Orthorhombic Fe5Ag3PtNi from first principles

This crystal was built from Co5Pt4Ni (Pmmm) by replacing Co by Fe, then replacing 75% of the Pt by Ag in an ordered pattern.

How was it computed?
PBEsol: plane-wave DFT (our DFT code), gave the structure
HSE06: hybrid DFT (our DFT code), at the PBEsol geometry
PET-OMat-S: machine-learned potential, relaxed for itself

Computing times, on virtual CPUs of a shared AMD EPYC server
Method | k-points | One run
PBEsol (our DFT code) | 12×9×3 | 2.9 min on 1 CPU
r2SCAN (VASP) | 12×9×3 | not given
HSE06 (our DFT code) | 11×9×3 | 3.8 min on 16 CPUs
HISS (our DFT code) | 11×9×3 | 3.8 min on 16 CPUs
PET-OMat-S | n/a | under 1 s on 1 CPU
One run is the wall time to compute the 10-atom cell from scratch, at fixed geometry with those k-points, plus any analysis of its bands, orbitals and charges, which differs between methods.

HSE06 tends to make a metal's bands too wide and its moments too large, so a GGA is often nearer to measurement. The density of states is a broadened average over interpolated bands, and can be 20% or more from the value at the Fermi level itself. Bulk Fe5Ag3PtNi was computed with parallel spins. At its relaxed geometry under PBEsol, the lower of two antiparallel starts ends about 20 meV per magnetic atom higher, and no other order was tried.

Where are the atoms?
The crystal is orthorhombic (Pmm2). Its primitive cell in extended XYZ format, in Å:
10
Lattice="-2.6514 0 0 0 -3.7904 0 0 0 13.3286" pbc="T T T"
Fe 0 0 13.246
Fe 0 0 2.713
Fe 0 0 10.702
Fe 0 0 5.489
Fe 0 0 7.833
Ni -1.326 -1.895 6.676
Ag -1.326 -1.895 1.354
Ag -1.326 -1.895 4.099
Ag -1.326 -1.895 9.238
Pt -1.326 -1.895 11.956

What does the calculation predict?
Property | PBEsol | HSE06 | PET-OMat-S
Formation energy (eV/atom) | 0.233 | n/a | 0.209
Spin moment per atom (μB) | 1.50 | 1.69 | n/a
Volume per atom (Å³) | 13.40 | n/a | 14.05
Bulk modulus (GPa) | n/a | n/a | 117
Density of states within 0.4 eV of E_F (states/eV per atom) | 0.83 | 0.35 | n/a

It has no band gap in PBEsol, and the states at the Fermi level are mainly Fe d. It has none in HSE06 or HISS either.

What is known of its stability?
At 0 K, PET-OMat-S finds it unstable, with imaginary vibration in a supercell of 80 atoms (down to 44i cm⁻¹). In PBEsol it is unstable against its elements.